Relaxed structures: InGa3BP5

Films of InGa3BP5 with (11-20) faces were cut to different thicknesses. Each has the bulk's composition, and bare surfaces. Indices refer to the conventional cell of the ordered crystal (R3m). The in-plane lattice was held at the bulk's, and all atoms relaxed.

The (11-20) surface of InGa3BP5 (R3m), 3.8 Å film, relaxed in HSE06:
20
Lattice="15.8482 -0.0034 0 -0.9093 6.5168 0 0 0 14.89" pbc="T T F"
P 6.863 4.338 6.033
P 3.815 1.275 6.207
P 0.135 5.104 6.272
P 10.603 0.517 6.39
In 6.038 2.184 7.026
Ga 8.887 4.955 7.016
P 12.919 2.687 7.09
B 12.296 0.848 7.232
Ga 2.186 5.778 7.164
Ga 15.141 3.251 7.385
Ga 14.687 6.509 7.505
Ga 2.641 2.52 7.726
B 11.841 4.107 7.658
P 12.464 5.946 7.8
Ga 9.342 1.697 7.874
In 5.583 5.442 7.864
P 10.148 3.775 8.5
P 0.59 1.845 8.618
P 3.36 4.534 8.683
P 7.318 1.079 8.857

The (11-20) surface of InGa3BP5 (R3m), 3.8 Å film, relaxed in PBEsol:
20
Lattice="15.7877 -0.0012 0 -0.9049 6.4858 0 0 0 14.89" pbc="T T F"
P 6.844 4.316 6.015
P 3.808 1.256 6.199
P 0.142 5.078 6.265
P 10.56 0.515 6.377
Ga 8.845 4.936 7.033
In 6.009 2.185 7.055
P 12.868 2.677 7.093
B 12.243 0.852 7.234
Ga 2.181 5.747 7.181
Ga 15.087 3.239 7.388
Ga 14.635 6.482 7.502
Ga 2.633 2.504 7.709
B 11.79 4.095 7.656
In 5.557 5.428 7.835
P 12.415 5.92 7.797
Ga 9.297 1.693 7.857
P 10.108 3.758 8.513
P 0.594 1.835 8.625
P 3.356 4.499 8.691
P 7.297 1.073 8.875

The (11-20) surface of InGa3BP5 (R3m), 3.8 Å film, relaxed in r2SCAN:
20
Lattice="15.8271 -0.0061 0 -0.9092 6.5162 0 0 0 14.89" pbc="T T F"
P 6.854 4.347 6.023
P 3.81 1.259 6.213
P 0.139 5.094 6.283
P 10.58 0.52 6.402
In 6.031 2.189 7.026
Ga 8.866 4.959 7.014
P 12.906 2.69 7.101
B 12.278 0.855 7.235
Ga 2.186 5.764 7.167
Ga 15.125 3.243 7.39
Ga 14.671 6.501 7.5
Ga 2.641 2.506 7.723
B 11.823 4.113 7.655
P 12.452 5.948 7.789
Ga 9.32 1.701 7.876
In 5.576 5.447 7.864
P 10.125 3.778 8.488
P 0.593 1.836 8.607
P 3.355 4.517 8.677
P 7.308 1.089 8.867

The (11-20) surface of InGa3BP5 (R3m), 5.7 Å film, relaxed in HSE06:
30
Lattice="15.8482 -0.0034 0 -0.9093 6.5168 0 0 0 16.7801" pbc="T T F"
P 6.749 4.504 6.036
P 3.562 1.598 6.195
P -0.115 5.461 6.223
P 10.682 0.45 6.37
In 5.99 2.191 6.557
Ga 8.934 4.868 6.77
Ga 2.116 5.939 6.768
Ga 15.26 3.335 6.892
P 13.01 2.601 7.282
B 12.235 0.729 7.493
P 7.255 1.061 8.39
Ga 9.636 1.189 8.39
P 0.587 1.976 8.39
Ga 2.931 2.339 8.39
P 10.047 3.552 8.39
B 11.955 3.941 8.39
P 3.293 4.701 8.39
In 5.852 5.132 8.39
P 12.487 5.908 8.39
Ga 14.85 6.18 8.39
B 12.235 0.729 9.287
P 13.01 2.601 9.498
Ga 15.26 3.335 9.888
Ga 8.934 4.868 10.01
Ga 2.116 5.939 10.012
In 5.99 2.191 10.223
P 10.682 0.45 10.41
P 3.562 1.598 10.585
P -0.115 5.461 10.557
P 6.749 4.504 10.744

The (11-20) surface of InGa3BP5 (R3m), 5.7 Å film, relaxed in PBEsol:
30
Lattice="15.7877 -0.0012 0 -0.9049 6.4858 0 0 0 16.7801" pbc="T T F"
P 6.715 4.508 6.03
P 3.536 1.601 6.19
P -0.116 5.449 6.221
P 10.649 0.451 6.362
In 5.96 2.196 6.577
Ga 8.886 4.85 6.791
Ga 2.108 5.918 6.788
Ga 15.211 3.327 6.908
P 12.958 2.585 7.274
B 12.198 0.716 7.48
P 7.24 1.054 8.39
Ga 9.609 1.167 8.39
P 0.596 1.953 8.39
Ga 2.933 2.311 8.39
P 10.002 3.526 8.39
B 11.904 3.916 8.39
P 3.281 4.669 8.39
In 5.831 5.093 8.39
P 12.44 5.871 8.39
Ga 14.81 6.128 8.39
B 12.198 0.716 9.3
P 12.958 2.585 9.506
Ga 15.211 3.327 9.872
Ga 8.886 4.85 9.989
Ga 2.108 5.918 9.992
In 5.96 2.196 10.203
P 10.649 0.451 10.418
P 3.536 1.601 10.59
P -0.116 5.449 10.559
P 6.715 4.508 10.75

The (11-20) surface of InGa3BP5 (R3m), 5.7 Å film, relaxed in r2SCAN:
30
Lattice="15.8271 -0.0061 0 -0.9092 6.5162 0 0 0 16.7801" pbc="T T F"
P 6.742 4.51 6.03
P 3.552 1.591 6.199
P -0.11 5.455 6.228
P 10.663 0.45 6.374
In 5.984 2.191 6.551
Ga 8.915 4.871 6.771
Ga 2.114 5.935 6.771
Ga 15.246 3.331 6.898
P 12.995 2.602 7.278
B 12.221 0.726 7.488
P 7.247 1.058 8.39
Ga 9.613 1.196 8.39
P 0.591 1.972 8.39
Ga 2.927 2.334 8.39
P 10.023 3.557 8.39
B 11.933 3.943 8.39
P 3.282 4.695 8.39
In 5.841 5.124 8.39
P 12.474 5.906 8.39
Ga 14.838 6.171 8.39
B 12.221 0.726 9.292
P 12.995 2.602 9.502
Ga 15.246 3.331 9.882
Ga 8.915 4.871 10.009
Ga 2.114 5.935 10.009
In 5.984 2.191 10.229
P 10.663 0.45 10.406
P 3.552 1.591 10.581
P -0.11 5.455 10.552
P 6.742 4.51 10.75

The (11-20) surface of InGa3BP5 (R3m), 7.6 Å film, relaxed in HSE06:
40
Lattice="15.8482 -0.0034 0 -0.9093 6.5168 0 0 0 18.6701" pbc="T T F"
P 6.899 4.391 5.904
P 3.533 1.577 6.171
P -0.22 5.457 6.236
P 10.749 0.446 6.342
In 5.966 2.159 6.567
Ga 9.026 4.814 6.803
Ga 1.988 5.953 6.847
P 12.772 2.754 6.925
Ga 15.017 3.372 7.051
B 12.381 0.802 7.272
In 5.823 5.129 8.111
Ga 9.633 1.32 8.254
Ga 2.82 2.428 8.27
Ga 14.796 6.36 8.27
P 7.3 1.024 8.35
P 3.292 4.745 8.369
P 0.467 2.111 8.465
P 10.129 3.599 8.462
B 12.08 3.85 8.513
P 12.407 6.099 8.482
P 10.584 0.34 10.208
B 12.535 0.592 10.157
P 12.862 2.84 10.188
P 0.012 5.369 10.205
P 3.747 1.487 10.301
P 6.845 4.283 10.32
Ga 15.251 3.102 10.4
Ga 9.179 4.578 10.416
Ga 2.365 5.687 10.4
In 6.278 1.871 10.559
B 11.926 4.061 11.398
Ga 15.472 0.114 11.619
P 12.317 6.013 11.745
Ga 2.443 2.695 11.823
Ga 9.481 1.556 11.867
In 5.511 5.418 12.103
P 10.294 3.704 12.328
P 0.235 2.198 12.434
P 3.078 4.835 12.499
P 7.354 1.133 12.766

The (11-20) surface of InGa3BP5 (R3m), 7.6 Å film, relaxed in PBEsol:
40
Lattice="15.7877 -0.0012 0 -0.9049 6.4858 0 0 0 18.6701" pbc="T T F"
P 6.876 4.387 5.892
P 3.503 1.574 6.174
P -0.224 5.434 6.237
P 10.71 0.46 6.348
In 5.933 2.165 6.589
Ga 8.983 4.806 6.821
Ga 1.975 5.927 6.871
P 12.728 2.732 6.956
Ga 14.968 3.365 7.082
B 12.339 0.794 7.292
In 5.805 5.101 8.102
Ga 9.594 1.313 8.258
Ga 2.818 2.402 8.281
Ga 14.742 6.316 8.279
P 7.271 1.025 8.362
P 3.284 4.712 8.372
P 0.475 2.086 8.474
P 10.091 3.585 8.466
B 12.034 3.848 8.525
P 12.364 6.057 8.488
B 12.487 0.605 10.145
P 10.543 0.342 10.204
P 12.816 2.814 10.183
P 0.023 5.329 10.196
P 3.737 1.469 10.298
P 6.819 4.268 10.308
Ga 15.195 3.073 10.391
Ga 9.142 4.556 10.412
Ga 2.366 5.645 10.389
In 6.257 1.858 10.568
B 11.887 4.037 11.378
Ga 15.42 0.122 11.588
P 12.276 5.974 11.714
Ga 9.436 1.563 11.849
Ga 2.427 2.685 11.8
In 5.48 5.408 12.081
P 10.257 3.702 12.322
P 0.229 2.191 12.433
P 3.05 4.817 12.496
P 7.328 1.144 12.778

The (11-20) surface of InGa3BP5 (R3m), 7.6 Å film, relaxed in r2SCAN:
40
Lattice="15.8271 -0.0061 0 -0.9092 6.5162 0 0 0 18.6701" pbc="T T F"
P 6.897 4.395 5.895
P 3.517 1.575 6.181
P -0.22 5.457 6.247
P 10.724 0.443 6.353
In 5.958 2.16 6.563
Ga 9.011 4.812 6.805
Ga 1.982 5.954 6.85
P 12.771 2.752 6.92
Ga 15.008 3.372 7.055
B 12.371 0.806 7.259
In 5.814 5.123 8.105
Ga 9.613 1.315 8.261
Ga 2.814 2.426 8.278
Ga 14.778 6.357 8.277
P 7.288 1.022 8.353
P 3.281 4.741 8.365
P 0.468 2.108 8.463
P 10.109 3.592 8.458
B 12.061 3.841 8.505
P 12.395 6.104 8.471
P 10.563 0.334 10.212
B 12.516 0.583 10.165
P 12.85 2.846 10.199
P 0.013 5.366 10.207
P 3.735 1.483 10.305
P 6.834 4.28 10.318
Ga 15.233 3.099 10.393
Ga 9.158 4.574 10.41
Ga 2.359 5.685 10.392
In 6.268 1.865 10.566
B 11.916 4.065 11.411
Ga 15.462 0.114 11.615
P 12.317 6.011 11.75
Ga 2.437 2.696 11.82
Ga 9.465 1.554 11.865
In 5.503 5.418 12.107
P 10.269 3.701 12.317
P 0.234 2.199 12.423
P 3.063 4.833 12.489
P 7.351 1.137 12.775
